Relaxed structures: Hf2CrN3

In Hf2CrN3, one Cr atom in 8 was replaced by Al or Mn. All runs used one cell of 48 atoms, in which the atoms and the lattice relaxed.

Hf2CrN3 (P-3m1), spin-polarized, relaxed in r2SCAN:
{"group": "P-3m1", "cell": {"a": 3.151, "c": 14.886}, "sites": [["Cr", "2d", "1/3", "2/3", 0.6607], ["Hf", "1a", 0, 0, 0], ["Hf", "1b", 0, 0, 0.5], ["Hf", "2d", "1/3", "2/3", 0.1772], ["N", "2c", 0, 0, 0.2639], ["N", "2d", "1/3", "2/3", 0.4149], ["N", "2d", "1/3", "2/3", 0.909]]}

Hf2CrN3 (P-3m1), spin-polarized, relaxed in PBEsol:
{"group": "P-3m1", "cell": {"a": 3.143, "c": 14.564}, "sites": [["Cr", "2d", "1/3", "2/3", 0.3389], ["Hf", "1a", 0, 0, 0], ["Hf", "1b", 0, 0, 0.5], ["Hf", "2d", "1/3", "2/3", 0.8183], ["N", "2c", 0, 0, 0.2673], ["N", "2d", "1/3", "2/3", 0.0915], ["N", "2d", "1/3", "2/3", 0.5858]]}

Al substituting for Cr in Hf2CrN3 (P-3m1), 1 in 8, spin-polarized, relaxed in r2SCAN:
{"group": "P3m1", "cell": {"a": 6.289, "c": 14.929}, "sites": [["Al", "1a", 0, 0, 0.3379], ["Cr", "1b", "1/3", "2/3", 0.6601], ["Cr", "3d", 0.3346, 0.1673, 0.6607], ["Cr", "3d", 0.5002, 0.0004, 0.3399], ["Hf", "1a", 0, 0, 0.822], ["Hf", "1b", "1/3", "2/3", 0.1784], ["Hf", "1c", "2/3", "1/3", 0.0001], ["Hf", "1c", "2/3", "1/3", 0.4988], ["Hf", "3d", 0, 0.5, 0.8228], ["Hf", "3d", 0.1673, 0.3347, 0], ["Hf", "3d", 0.168, 0.336, 0.5023], ["Hf", "3d", 0.3369, 0.1685, 0.1749], ["N", "1a", 0, 0, 0.0903], ["N", "1a", 0, 0, 0.5857], ["N", "1b", "1/3", "2/3", 0.4149], ["N", "1b", "1/3", "2/3", 0.9086], ["N", "1c", "2/3", "1/3", 0.2646], ["N", "1c", "2/3", "1/3", 0.7363], ["N", "3d", 0.0029, 0.5015, 0.0905], ["N", "3d", 0.1616, 0.3233, 0.2649], ["N", "3d", 0.1667, 0.3335, 0.736], ["N", "3d", 0.3232, 0.1616, 0.4143], ["N", "3d", 0.332, 0.166, 0.9088], ["N", "3d", 0.5011, 0.0023, 0.5856]]}

Al substituting for Cr in Hf2CrN3 (P-3m1), 1 in 8, spin-polarized, relaxed in PBEsol:
{"group": "P3m1", "cell": {"a": 6.274, "c": 14.614}, "sites": [["Al", "1a", 0, 0, 0.3411], ["Cr", "1b", "1/3", "2/3", 0.6606], ["Cr", "3d", 0.0003, 0.5002, 0.3385], ["Cr", "3d", 0.3342, 0.1671, 0.661], ["Hf", "1a", 0, 0, 0.8183], ["Hf", "1b", "1/3", "2/3", 0.1838], ["Hf", "1c", "2/3", "1/3", 0.4965], ["Hf", "1c", "2/3", "1/3", 0.9992], ["Hf", "3d", 0.0003, 0.5001, 0.8183], ["Hf", "3d", 0.167, 0.3341, 0.9998], ["Hf", "3d", 0.1685, 0.337, 0.5035], ["Hf", "3d", 0.3377, 0.1688, 0.1789], ["N", "1a", 0, 0, 0.0908], ["N", "1a", 0, 0, 0.587], ["N", "1b", "1/3", "2/3", 0.4146], ["N", "1b", "1/3", "2/3", 0.9081], ["N", "1c", "2/3", "1/3", 0.2678], ["N", "1c", "2/3", "1/3", 0.7333], ["N", "3d", 0.0023, 0.5011, 0.0909], ["N", "3d", 0.1614, 0.3228, 0.2668], ["N", "3d", 0.1667, 0.3334, 0.7329], ["N", "3d", 0.3229, 0.1614, 0.4145], ["N", "3d", 0.3329, 0.1665, 0.9081], ["N", "3d", 0.502, 0.0039, 0.5866]]}

Mn substituting for Cr in Hf2CrN3 (P-3m1), 1 in 8, spin-polarized, relaxed in r2SCAN:
{"group": "P3m1", "cell": {"a": 6.318, "c": 14.932}, "sites": [["Cr", "1b", "1/3", "2/3", 0.6613], ["Cr", "3d", 0.3325, 0.1662, 0.6615], ["Cr", "3d", 0.5001, 0.0001, 0.3393], ["Hf", "1a", 0, 0, 0.8231], ["Hf", "1b", "1/3", "2/3", 0.1735], ["Hf", "1c", "2/3", "1/3", 0.5047], ["Hf", "1c", "2/3", "1/3", 0.9988], ["Hf", "3d", 0.1663, 0.3326, 0.5005], ["Hf", "3d", 0.1664, 0.3328, 0.9992], ["Hf", "3d", 0.3323, 0.1662, 0.1767], ["Hf", "3d", 0.5, 0.0001, 0.8226], ["Mn", "1a", 0, 0, 0.3392], ["N", "1a", 0, 0, 0.09], ["N", "1a", 0, 0, 0.586], ["N", "1b", "1/3", "2/3", 0.4153], ["N", "1b", "1/3", "2/3", 0.9085], ["N", "1c", "2/3", "1/3", 0.2632], ["N", "1c", "2/3", "1/3", 0.7365], ["N", "3d", 0.0036, 0.5018, 0.5868], ["N", "3d", 0.1664, 0.3328, 0.737], ["N", "3d", 0.1723, 0.3447, 0.2594], ["N", "3d", 0.3338, 0.1669, 0.9086], ["N", "3d", 0.3444, 0.1722, 0.419], ["N", "3d", 0.5016, 0.0033, 0.0893]]}

Mn substituting for Cr in Hf2CrN3 (P-3m1), 1 in 8, spin-polarized, relaxed in PBEsol:
{"group": "P3m1", "cell": {"a": 6.283, "c": 14.542}, "sites": [["Cr", "1b", "1/3", "2/3", 0.661], ["Cr", "3d", 0.3331, 0.1665, 0.661], ["Cr", "3d", 0.5001, 0.0002, 0.3394], ["Hf", "1a", 0, 0, 0.8181], ["Hf", "1b", "1/3", "2/3", 0.1802], ["Hf", "1c", "2/3", "1/3", 0.0004], ["Hf", "1c", "2/3", "1/3", 0.5017], ["Hf", "3d", 0.1661, 0.3321, 0.4987], ["Hf", "3d", 0.1668, 0.3336, 0.0003], ["Hf", "3d", 0.3322, 0.1661, 0.1827], ["Hf", "3d", 0.5, 0.0001, 0.8181], ["Mn", "1a", 0, 0, 0.3396], ["N", "1a", 0, 0, 0.0922], ["N", "1a", 0, 0, 0.5852], ["N", "1b", "1/3", "2/3", 0.4138], ["N", "1b", "1/3", "2/3", 0.9083], ["N", "1c", "2/3", "1/3", 0.2674], ["N", "1c", "2/3", "1/3", 0.7325], ["N", "3d", 0.0008, 0.5004, 0.5852], ["N", "3d", 0.1667, 0.3335, 0.7324], ["N", "3d", 0.1671, 0.3342, 0.2679], ["N", "3d", 0.3334, 0.1667, 0.9085], ["N", "3d", 0.3349, 0.1674, 0.4135], ["N", "3d", 0.5004, 0.0007, 0.0922]]}
